Relaxed structures: Hf2ZrC2N

In Hf2ZrC2N, every Zr atom was replaced by Ti or Nb. Each began in the structure of Hf2ZrC2N, and the atoms and the lattice relaxed within its symmetry.

Hf2ZrC2N (P3m1), relaxed in AM05 (Quantum ESPRESSO):
{"group": "P3m1", "cell": {"a": 3.25, "c": 7.95}, "sites": [["C", "1b", "1/3", "2/3", 0.8321], ["C", "1c", "2/3", "1/3", 0.1716], ["Hf", "1a", 0, 0, 0.0006], ["Hf", "1b", "1/3", "2/3", 0.3294], ["N", "1a", 0, 0, 0.4962], ["Zr", "1c", "2/3", "1/3", 0.6701]]}

Hf2ZrC2N (P3m1), relaxed in r2SCAN+rVV10 (VASP):
{"group": "P3m1", "cell": {"a": 3.265, "c": 7.992}, "sites": [["C", "1b", "1/3", "2/3", 0.8325], ["C", "1c", "2/3", "1/3", 0.1723], ["Hf", "1a", 0, 0, 0.0006], ["Hf", "1b", "1/3", "2/3", 0.3286], ["N", "1a", 0, 0, 0.4952], ["Zr", "1c", "2/3", "1/3", 0.6708]]}

Hf2TiC2N (P3m1), relaxed in r2SCAN+rVV10 (VASP):
{"group": "P3m1", "cell": {"a": 3.188, "c": 7.78}, "sites": [["C", "1b", "1/3", "2/3", 0.8191], ["C", "1c", "2/3", "1/3", 0.1719], ["Hf", "1a", 0, 0, 0.9943], ["Hf", "1b", "1/3", "2/3", 0.3373], ["N", "1a", 0, 0, 0.506], ["Ti", "1c", "2/3", "1/3", 0.6713]]}

Hf2NbC2N (P3m1), relaxed in AM05 (Quantum ESPRESSO):
{"group": "P3m1", "cell": {"a": 3.204, "c": 7.809}, "sites": [["C", "1b", "1/3", "2/3", 0.8249], ["C", "1c", "2/3", "1/3", 0.172], ["Hf", "1a", 0, 0, 0.9951], ["Hf", "1b", "1/3", "2/3", 0.3344], ["N", "1a", 0, 0, 0.5026], ["Nb", "1c", "2/3", "1/3", 0.6709]]}

Hf2NbC2N (P3m1), relaxed in r2SCAN+rVV10 (VASP):
{"group": "P3m1", "cell": {"a": 3.22, "c": 7.848}, "sites": [["C", "1b", "1/3", "2/3", 0.8258], ["C", "1c", "2/3", "1/3", 0.173], ["Hf", "1a", 0, 0, 0.9946], ["Hf", "1b", "1/3", "2/3", 0.3333], ["N", "1a", 0, 0, 0.5007], ["Nb", "1c", "2/3", "1/3", 0.6726]]}

Hf2TiC2N (P3m1), held on the lattice of Hf2ZrC2N, relaxed in PBE (VASP):
{"group": "P3m1", "cell": {"a": 3.278, "c": 8.023}, "sites": [["C", "1b", "1/3", "2/3", 0.8204], ["C", "1c", "2/3", "1/3", 0.1719], ["Hf", "1a", 0, 0, 0.9946], ["Hf", "1b", "1/3", "2/3", 0.3362], ["N", "1a", 0, 0, 0.5036], ["Ti", "1c", "2/3", "1/3", 0.6733]]}

Hf2TiC2N (P3m1), held on the lattice of Hf2ZrC2N, relaxed in r2SCAN+rVV10 (VASP):
{"group": "P3m1", "cell": {"a": 3.265, "c": 7.992}, "sites": [["C", "1b", "1/3", "2/3", 0.8205], ["C", "1c", "2/3", "1/3", 0.1723], ["Hf", "1a", 0, 0, 0.9947], ["Hf", "1b", "1/3", "2/3", 0.3361], ["N", "1a", 0, 0, 0.5033], ["Ti", "1c", "2/3", "1/3", 0.6731]]}
